Relaxed structures: Pb3Se2Te

Films of Pb3Se2Te with (010) faces were cut to different thicknesses. Each has the bulk's composition, and bare surfaces. Indices refer to the conventional cell of the ordered crystal (P21/m). On the cubic axes of the simpler crystal in which Se and Te aren't told apart, (010) is of the type {110}. The in-plane lattice was held at the bulk's, and all atoms relaxed.

Pb3Se2Te (P21/m), relaxed in PBEsol (VASP):
{"group": "P2_1/m", "cell": {"a": 7.602, "b": 4.395, "c": 10.771, "beta": 90.04}, "sites": [["Pb", "2e", 0.075, 0.25, 0.338], ["Pb", "2e", 0.2317, 0.75, 0.9944], ["Pb", "2e", 0.4083, 0.25, 0.657], ["Se", "2e", 0.0835, 0.25, 0.8257], ["Se", "2e", 0.2502, 0.75, 0.4935], ["Te", "2e", 0.4167, 0.25, 0.1657]]}

The (010) surface of Pb3Se2Te (P21/m), 4.4 Å film, relaxed in PBEsol (VASP):
12
Lattice="10.7713 -0.0002 0 -0.0046 7.6025 0 0 0 15.1933" pbc="T T F"
Te 1.774 3.162 6.355
Pb 3.655 0.539 6.586
Pb 10.71 5.778 6.744
Se 8.899 0.644 6.768
Pb 7.187 3.177 6.757
Se 5.462 5.7 6.771
Pb 0.057 1.824 8.449
Se 5.304 1.902 8.422
Pb 3.58 4.425 8.436
Se 1.868 6.958 8.425
Pb 7.112 7.064 8.607
Te 8.993 4.441 8.838

The (010) surface of Pb3Se2Te (P21/m), 6.6 Å film, relaxed in PBEsol (VASP):
18
Lattice="10.7713 -0.0002 0 -0.0046 7.6025 0 0 0 17.3866" pbc="T T F"
Te 1.698 3.294 6.417
Se 8.826 0.789 6.637
Pb 7.217 2.896 6.614
Pb 0.177 5.693 6.614
Se 5.297 5.842 6.644
Pb 3.759 0.401 6.661
Se 5.305 1.936 8.693
Pb 10.734 1.866 8.693
Pb 3.631 4.455 8.693
Te 8.938 4.494 8.693
Se 1.826 7.021 8.693
Pb 7.116 7.028 8.693
Pb 3.759 0.401 10.726
Se 8.826 0.789 10.75
Se 5.297 5.842 10.742
Pb 7.217 2.896 10.772
Pb 0.177 5.693 10.772
Te 1.698 3.294 10.97

The (010) surface of Pb3Se2Te (P21/m), 8.8 Å film, relaxed in PBEsol (VASP):
24
Lattice="10.7713 -0.0002 0 -0.0046 7.6025 0 0 0 19.5799" pbc="T T F"
Te 1.79 3.161 6.3
Se 8.877 0.633 6.553
Se 5.461 5.718 6.573
Pb 3.662 0.548 6.741
Pb 7.105 3.119 6.663
Pb 0.036 5.823 6.659
Pb 10.759 1.797 8.364
Pb 3.638 4.459 8.385
Pb 7.141 7.038 8.47
Se 5.352 1.939 8.582
Te 8.992 4.437 8.647
Se 1.827 6.942 8.579
Te 1.775 3.165 10.933
Se 8.94 0.66 11.001
Se 5.414 5.663 10.998
Pb 3.626 0.565 11.11
Pb 7.129 3.143 11.194
Pb 0.007 5.805 11.215
Pb 7.105 7.054 12.839
Pb 10.731 1.78 12.921
Pb 3.662 4.483 12.917
Se 5.306 1.884 13.007
Se 1.89 6.97 13.026
Te 8.976 4.441 13.28
